Tetragonal YHf4Ru5 from first principles

The starting structure is a calculated one from the Open Quantum Materials Database.

r2SCAN: meta-GGA DFT (our DFT code), gave the structure
PBEsol: plane-wave DFT (our DFT code), relaxed for itself
PET-OMAD-S: machine-learned potential, relaxed for itself

Computing times, on virtual CPUs of a shared AMD EPYC server
Method | k-points | One run
r2SCAN (our DFT code) | 9×9×2 | 60 s on 1 CPU
r2SCAN (VASP) | 9×9×2 | not given
PBEsol (our DFT code) | 9×9×2 | 48 s on 1 CPU
r2SCAN+SOC (our DFT code) | 9×9×2 | 2.3 min on 2 CPUs
HSE06 (our DFT code) | 9×9×2 | 45 s on 8 CPUs
HSE03 (our DFT code) | 9×9×2 | 47 s on 8 CPUs
PET-OMAD-S | n/a | under 1 s on 1 CPU
One run is the wall time to compute the 10-atom cell from scratch, at fixed geometry with those k-points, plus any analysis of its bands, orbitals and charges, which differs between methods.

The density of states is a broadened average over interpolated bands, and can be 20% or more from the value at the Fermi level itself.

The crystal is tetragonal (P4/mmm). Its primitive cell in extended XYZ format, in Å:
10
Lattice="3.254 0 0 0 3.254 0 0 0 16.4117" pbc="T T T"
Y 0 0 0
Ru 1.627 1.627 8.206
Ru 1.627 1.627 1.862
Ru 1.627 1.627 14.55
Ru 1.627 1.627 5.018
Ru 1.627 1.627 11.394
Hf 0 0 3.35
Hf 0 0 13.062
Hf 0 0 6.59
Hf 0 0 9.821

Formation energy (eV/atom): r2SCAN gives −0.773, PBEsol gives −0.674, PET-OMAD-S gives −0.688
Volume per atom (Å³): r2SCAN gives 17.38, PBEsol gives 17.00, PET-OMAD-S gives 16.92
Bulk modulus (GPa): PBEsol gives 189, PET-OMAD-S gives 174
Density of states at E_F (states/eV per atom): r2SCAN gives 0.21, PBEsol gives 0.24
Shear modulus (GPa): PBEsol gives 93, PET-OMAD-S gives 85
Debye temperature from elasticity (K): PBEsol gives 348, PET-OMAD-S gives 334
Highest phonon at Γ (cm⁻¹): PBEsol gives 226, PET-OMAD-S gives 227

It has no band gap in r2SCAN. It has none in HSE06 or HSE03 either.

At 0 K, PBEsol finds no imaginary vibration at the zone centre.